Crystal record: ScAgGa (P-62m)

The starting structure is a calculated one from the Alexandria database (agm002314568).

Method
We optimised the atoms and lattice with plane-wave r2SCAN in our DFT code, keeping the symmetry. We then ran the hybrid HSE06 (our DFT code) on the result. For comparison we relaxed it with PBEsol (our DFT code) and the machine-learned potential MACE-MPA-0.

Computing times, on virtual CPUs of a shared AMD EPYC server
Method | k-points | One run
r2SCAN (our DFT code) | 5×5×9 | 50 s on 1 CPU
r2SCAN (VASP) | 5×5×9 | not given
PBEsol (our DFT code) | 5×5×9 | 35 s on 1 CPU
r2SCAN+D3(BJ) (our DFT code) | 5×5×9 | 25 s on 1 CPU
mBEEF (VASP) | 5×5×9 | not given
HSE06 (our DFT code) | 5×5×9 | 60 s on 6 CPUs
MACE-MPA-0 | n/a | under 1 s on 1 CPU
One run is the wall time to compute the 9-atom cell from scratch, at fixed geometry with those k-points, plus any analysis of its bands, orbitals and charges, which differs between methods.

HSE06 tends to make a metal's bands too wide and its moments too large, so a GGA is often nearer to measurement. The density of states is a broadened average over interpolated bands, and can be 20% or more from the value at the Fermi level itself.

Structure
The crystal is hexagonal (P-62m). Its primitive cell in extended XYZ format, in Å:
9
Lattice="3.7274 -6.456 0 3.7274 6.456 0 0 0 3.4243" pbc="T T T"
Sc 1.441 -2.496 0
Sc 4.573 0 0
Sc 1.441 2.496 0
Ga 2.684 -4.648 1.712
Ga 2.088 0 1.712
Ga 2.684 4.648 1.712
Ag 0 0 0
Ag 3.727 2.152 1.712
Ag 3.727 -2.152 1.712

Stability
At 0 K, PBEsol finds no imaginary vibration at the zone centre.

Properties
Formation energy (eV/atom): r2SCAN gives −0.432, PBEsol gives −0.459, MACE-MPA-0 gives −0.412
Volume per atom (Å³): r2SCAN gives 18.31, PBEsol gives 17.85, MACE-MPA-0 gives 18.62
Bulk modulus (GPa): PBEsol gives 98, MACE-MPA-0 gives 79
Density of states at E_F (states/eV per atom): r2SCAN gives 0.38, HSE06 gives 0.24, PBEsol gives 0.47
Highest phonon at Γ (cm⁻¹): PBEsol gives 227, MACE-MPA-0 gives 197

It has no band gap in r2SCAN, and the states at the Fermi level are mainly Sc d. It has none in HSE06 either.